Relaxed structures: Sc7P3

In Sc7P3, every Sc atom was replaced by Mg, Ti or Hf. Each began in the structure of Sc7P3, and the atoms and the lattice relaxed within its symmetry.

Sc7P3 (P63mc), relaxed in r2SCAN:
{"group": "P6_3mc", "cell": {"a": 8.968, "c": 5.684}, "sites": [["P", "6c", 0.1912, 0.3825, 0.7291], ["Sc", "2b", "1/3", "2/3", 0.9937], ["Sc", "6c", 0.0717, 0.5359, 0.4364], ["Sc", "6c", 0.1236, 0.2471, 0.1704]]}

Sc7P3 (P63mc), relaxed in PBEsol:
{"group": "P6_3mc", "cell": {"a": 8.903, "c": 5.541}, "sites": [["P", "6c", 0.1914, 0.3828, 0.725], ["Sc", "2b", "1/3", "2/3", 0.99], ["Sc", "6c", 0.0665, 0.5332, 0.4339], ["Sc", "6c", 0.1238, 0.2475, 0.1782]]}

Sc7P3 (P63mc), relaxed in HSE06:
{"group": "P6_3mc", "cell": {"a": 8.926, "c": 5.736}, "sites": [["P", "6c", 0.1916, 0.3833, 0.7331], ["Sc", "2b", "1/3", "2/3", 0.9976], ["Sc", "6c", 0.0754, 0.5377, 0.4369], ["Sc", "6c", 0.123, 0.2459, 0.1646]]}

Mg7P3 (P63mc), relaxed in PBEsol:
{"group": "P6_3mc", "cell": {"a": 8.901, "c": 5.654}, "sites": [["Mg", "2b", "1/3", "2/3", 0.9951], ["Mg", "6c", 0.0787, 0.5393, 0.4479], ["Mg", "6c", 0.1397, 0.2793, 0.1682], ["P", "6c", 0.1845, 0.3689, 0.7193]]}

Mg7P3 (P63mc), relaxed in HSE06:
{"group": "P6_3mc", "cell": {"a": 8.963, "c": 5.664}, "sites": [["Mg", "2b", "1/3", "2/3", 0.9948], ["Mg", "6c", 0.077, 0.5385, 0.4552], ["Mg", "6c", 0.1445, 0.289, 0.1667], ["P", "6c", 0.1818, 0.3637, 0.7136]]}

Ti7P3 (P63mc), relaxed in PBEsol:
{"group": "P6_3mc", "cell": {"a": 8.365, "c": 4.894}, "sites": [["P", "6c", 0.1898, 0.3796, 0.7166], ["Ti", "2b", "1/3", "2/3", 0.992], ["Ti", "6c", 0.0645, 0.5323, 0.4228], ["Ti", "6c", 0.1276, 0.2553, 0.1971]]}

Ti7P3 (P63mc), relaxed in HSE06:
{"group": "P6_3mc", "cell": {"a": 8.386, "c": 4.92}, "sites": [["P", "6c", 0.1896, 0.3792, 0.7158], ["Ti", "2b", "1/3", "2/3", 0.9946], ["Ti", "6c", 0.064, 0.532, 0.4228], ["Ti", "6c", 0.1276, 0.2551, 0.197]]}

Hf7P3 (P63mc), relaxed in PBEsol:
{"group": "P6_3mc", "cell": {"a": 8.944, "c": 5.232}, "sites": [["Hf", "2b", "1/3", "2/3", 0.9795], ["Hf", "6c", 0.0773, 0.5386, 0.4312], ["Hf", "6c", 0.1266, 0.2533, 0.1946], ["P", "6c", 0.1884, 0.3768, 0.7149]]}

Hf7P3 (P63mc), relaxed in HSE06:
{"group": "P6_3mc", "cell": {"a": 9.023, "c": 5.29}, "sites": [["Hf", "2b", "1/3", "2/3", 0.9826], ["Hf", "6c", 0.0781, 0.5391, 0.4336], ["Hf", "6c", 0.1273, 0.2546, 0.1942], ["P", "6c", 0.1876, 0.3752, 0.7118]]}

Ti7P3 (P63mc), held on the lattice of Sc7P3, relaxed in r2SCAN:
{"group": "P6_3mc", "cell": {"a": 8.968, "c": 5.685}, "sites": [["P", "6c", 0.1895, 0.3791, 0.7297], ["Ti", "2b", "1/3", "2/3", 0.9911], ["Ti", "6c", 0.0614, 0.5307, 0.4343], ["Ti", "6c", 0.1439, 0.2878, 0.1727]]}

Ti7P3 (P63mc), held on the lattice of Sc7P3, relaxed in PBEsol:
{"group": "P6_3mc", "cell": {"a": 8.903, "c": 5.541}, "sites": [["P", "6c", 0.1891, 0.3782, 0.7226], ["Ti", "2b", "1/3", "2/3", 0.9781], ["Ti", "6c", 0.0593, 0.5296, 0.4378], ["Ti", "6c", 0.143, 0.2861, 0.1807]]}

Ti7P3 (P63mc), held on the lattice of Sc7P3, relaxed in HSE06:
{"group": "P6_3mc", "cell": {"a": 8.925, "c": 5.737}, "sites": [["P", "6c", 0.1907, 0.3813, 0.7375], ["Ti", "2b", "1/3", "2/3", 0.003], ["Ti", "6c", 0.0619, 0.5309, 0.4295], ["Ti", "6c", 0.1429, 0.2858, 0.1658]]}
